Relaxed structures: ZnGeP2

In ZnGeP2, a fraction x of the P atoms was replaced by Sb. Every composition used one cell of 8 atoms with 4 of these sites, and the atoms and the lattice relaxed.

ZnGeP2 (I-42d), relaxed in r2SCAN (our DFT code):
{"group": "I-42d", "cell": {"a": 5.447, "c": 10.73}, "sites": [["Ge", "4b", 0, 0, 0.5], ["P", "8d", 0.2458, 0.75, 0.625], ["Zn", "4a", 0, 0, 0]]}

ZnGeP2 (I-42d), relaxed in mBEEF (VASP):
{"group": "I-42d", "cell": {"a": 5.467, "c": 10.691}, "sites": [["Ge", "4b", 0, 0, 0.5], ["P", "8d", 0.2422, 0.75, 0.625], ["Zn", "4a", 0, 0, 0]]}

ZnGeP2 (I-42d), relaxed in HISS (our DFT code):
{"group": "I-42d", "cell": {"a": 5.44, "c": 10.68}, "sites": [["Ge", "4b", 0, 0, 0.5], ["P", "8d", 0.242, 0.75, 0.625], ["Zn", "4a", 0, 0, 0]]}

ZnGeP2 (I-42d), relaxed in optB88-vdW (CP2K):
{"group": "I-42d", "cell": {"a": 5.527, "c": 10.907}, "sites": [["Ge", "4b", 0, 0, 0.5], ["P", "8d", 0.2468, 0.75, 0.625], ["Zn", "4a", 0, 0, 0]]}

ZnGeSbP (I212121), relaxed in r2SCAN (our DFT code):
{"group": "I2_12_12_1", "cell": {"a": 5.726, "b": 5.805, "c": 11.519}, "sites": [["Ge", "4c", 0, 0.25, 0.115], ["P", "4b", 0.25, 0.0112, 0], ["Sb", "4a", 0.2368, 0.5, 0.75], ["Zn", "4c", 0, 0.25, 0.6049]]}

ZnGeSbP (I212121), relaxed in mBEEF (VASP):
{"group": "I2_12_12_1", "cell": {"a": 5.732, "b": 5.808, "c": 11.548}, "sites": [["Ge", "4c", 0, 0.25, 0.1134], ["P", "4b", 0.25, 0.0122, 0], ["Sb", "4a", 0.2408, 0.5, 0.75], ["Zn", "4c", 0, 0.25, 0.6093]]}

ZnGeSbP (I212121), relaxed in HISS (our DFT code):
{"group": "I2_12_12_1", "cell": {"a": 5.709, "b": 5.797, "c": 11.443}, "sites": [["Ge", "4c", 0, 0.25, 0.1145], ["P", "4b", 0.25, 0.0149, 0], ["Sb", "4a", 0.2416, 0.5, 0.75], ["Zn", "4c", 0, 0.25, 0.6062]]}

ZnGeSbP (I212121), relaxed in HSE06 (VASP):
{"group": "I2_12_12_1", "cell": {"a": 5.738, "b": 5.832, "c": 11.515}, "sites": [["Ge", "4c", 0, 0.25, 0.1147], ["P", "4b", 0.25, 0.0149, 0], ["Sb", "4a", 0.2397, 0.5, 0.75], ["Zn", "4c", 0, 0.25, 0.6055]]}

ZnGeSbP (I212121), relaxed in optB88-vdW (CP2K):
{"group": "I2_12_12_1", "cell": {"a": 5.821, "b": 5.904, "c": 11.759}, "sites": [["Ge", "4c", 0, 0.25, 0.1159], ["P", "4b", 0.25, 0.0103, 0], ["Sb", "4a", 0.2343, 0.5, 0.75], ["Zn", "4c", 0, 0.25, 0.604]]}

Zn2Ge2Sb3P (C2), relaxed in PBEsol (our DFT code):
{"group": "C2", "cell": {"a": 13.062, "b": 5.943, "c": 5.898, "beta": 116.08}, "sites": [["Ge", "4c", 0.1201, 0.3951, 0.3874], ["P", "2b", 0, 0.6218, 0.5], ["Sb", "2a", 0, 0.1259, 0], ["Sb", "4c", 0.2493, 0.1285, 0.7612], ["Zn", "4c", 0.1145, 0.8525, 0.8398]]}

Zn2Ge2Sb3P (C2), relaxed in HSE06 (VASP):
{"group": "C2", "cell": {"a": 13.116, "b": 5.991, "c": 5.943, "beta": 116.12}, "sites": [["Ge", "4c", 0.1196, 0.3945, 0.387], ["P", "2b", 0, 0.6171, 0.5], ["Sb", "2a", 0, 0.1307, 0], ["Sb", "4c", 0.2494, 0.1285, 0.7557], ["Zn", "4c", 0.1153, 0.8531, 0.8417]]}

ZnGeSb2 (I-42d), relaxed in r2SCAN (our DFT code):
{"group": "I-42d", "cell": {"a": 6.119, "c": 12.164}, "sites": [["Ge", "4b", 0, 0, 0.5], ["Sb", "8d", 0.2459, 0.75, 0.125], ["Zn", "4a", 0, 0, 0]]}

ZnGeSb2 (I-42d), relaxed in mBEEF (VASP):
{"group": "I-42d", "cell": {"a": 6.14, "c": 12.106}, "sites": [["Ge", "4b", 0, 0, 0.5], ["Sb", "8d", 0.2465, 0.75, 0.125], ["Zn", "4a", 0, 0, 0]]}

ZnGeSb2 (I-42d), relaxed in HISS (our DFT code):
{"group": "I-42d", "cell": {"a": 6.099, "c": 12.085}, "sites": [["Ge", "4b", 0, 0, 0.5], ["Sb", "8d", 0.2496, 0.75, 0.125], ["Zn", "4a", 0, 0, 0]]}
